Relaxed structures: Cu3VS4

In Cu3VS4, one V atom in 4 was replaced by Ti or Mo. All runs used one cell of 32 atoms, in which the atoms and the lattice relaxed.

Ti substituting for V in Cu3VS4 (I-42m), 1 in 4, relaxed in r2SCAN (VASP):
{"group": "I-4m2", "cell": {"a": 7.416, "c": 20.789}, "sites": [["Cu", "4e", 0, 0, 0.2479], ["Cu", "4f", 0, 0.5, 0.0004], ["Cu", "16j", 0.2484, 0.2484, 0.3745], ["S", "8i", 0, 0.241, 0.4387], ["S", "8i", 0, 0.2505, 0.9362], ["S", "8i", 0, 0.2562, 0.6903], ["S", "8i", 0, 0.26, 0.1883], ["Ti", "2a", 0, 0, 0], ["V", "2b", 0, 0, 0.5], ["V", "2c", 0, 0.5, 0.25], ["V", "2d", 0, 0.5, 0.75]]}

Ti substituting for V in Cu3VS4 (I-42m), 1 in 4, relaxed in PBEsol (GPAW):
{"group": "I-4m2", "cell": {"a": 7.374, "c": 20.671}, "sites": [["Cu", "4e", 0, 0, 0.248], ["Cu", "4f", 0, 0.5, 0.0008], ["Cu", "16j", 0.2484, 0.2485, 0.6256], ["S", "8i", 0, 0.242, 0.4384], ["S", "8i", 0, 0.2516, 0.9361], ["S", "8i", 0, 0.255, 0.6901], ["S", "8i", 0, 0.2587, 0.1882], ["Ti", "2a", 0, 0, 0], ["V", "2b", 0, 0, 0.5], ["V", "2c", 0, 0.5, 0.25], ["V", "2d", 0, 0.5, 0.75]]}

Mo substituting for V in Cu3VS4 (I-42m), 1 in 4, spin-polarized, relaxed in r2SCAN (VASP):
{"group": "I-4m2", "cell": {"a": 7.43, "c": 20.697}, "sites": [["Cu", "4e", 0, 0, 0.2504], ["Cu", "4f", 0, 0.5, 0.0006], ["Cu", "16j", 0.2472, 0.2501, 0.3742], ["Mo", "2a", 0, 0, 0], ["S", "8i", 0, 0.2426, 0.4387], ["S", "8i", 0, 0.2467, 0.9369], ["S", "8i", 0, 0.2576, 0.1892], ["S", "8i", 0, 0.2584, 0.6888], ["V", "2b", 0, 0, 0.5], ["V", "2c", 0, 0.5, 0.25], ["V", "2d", 0, 0.5, 0.75]]}

Mo substituting for V in Cu3VS4 (I-42m), 1 in 4, spin-polarized, relaxed in PBEsol (GPAW):
{"group": "I-4m2", "cell": {"a": 7.384, "c": 20.573}, "sites": [["Cu", "4e", 0, 0, 0.2507], ["Cu", "4f", 0, 0.5, 0.0005], ["Cu", "16j", 0.2474, 0.2504, 0.3741], ["Mo", "2a", 0, 0, 0], ["S", "8i", 0, 0.2431, 0.4387], ["S", "8i", 0, 0.2473, 0.9368], ["S", "8i", 0, 0.2563, 0.1891], ["S", "8i", 0, 0.2577, 0.6885], ["V", "2b", 0, 0, 0.5], ["V", "2c", 0, 0.5, 0.25], ["V", "2d", 0, 0.5, 0.75]]}
